Relaxed structures: In2AlAsSb2

The amount of Mg in In2AlAsSb2 was varied, by putting it in place of one In atom (next to 3 As and 1 Sb) in cells of 24 and 12 atoms. In each cell the atoms and the lattice relaxed.

Mg substituting for In (next to 3 As and 1 Sb) in In2AlAsSb2 (P3m1), 12.5% Mg, relaxed in PBE (VASP):
{"group": "P3m1", "cell": {"a": 8.912, "c": 11.049}, "sites": [["Al", "1c", "2/3", "1/3", 0.9843], ["Al", "3d", 0.1683, 0.3366, 0.9831], ["As", "1c", "2/3", "1/3", 0.7604], ["As", "3d", 0.164, 0.328, 0.7605], ["In", "1b", "1/3", "2/3", 0.3262], ["In", "3d", 0.0059, 0.5029, 0.6903], ["In", "3d", 0.3281, 0.164, 0.3205], ["Mg", "1a", 0, 0, 0.6909], ["Sb", "1a", 0, 0, 0.4324], ["Sb", "1b", "1/3", "2/3", 0.0691], ["Sb", "3d", 0.3328, 0.1664, 0.0633], ["Sb", "3d", 0.5015, 0.0031, 0.428]]}

Mg substituting for In (next to 3 As and 1 Sb) in In2AlAsSb2 (P3m1), 25% Mg, relaxed in PBE (VASP):
12
Lattice="4.4307 0 0 -2.2154 3.8371 0 0 0 22.2897" pbc="T T T"
Sb 0 2.558 0.717
In 0 2.558 3.574
Sb 2.215 1.279 4.859
Mg 2.215 1.279 7.849
As 0 0 8.471
Al 0 0 10.877
Sb 0 2.558 11.869
In 0 2.558 14.69
Sb 2.215 1.279 15.895
In 2.215 1.279 18.759
As 0 0 19.635
Al 0 0 22.116
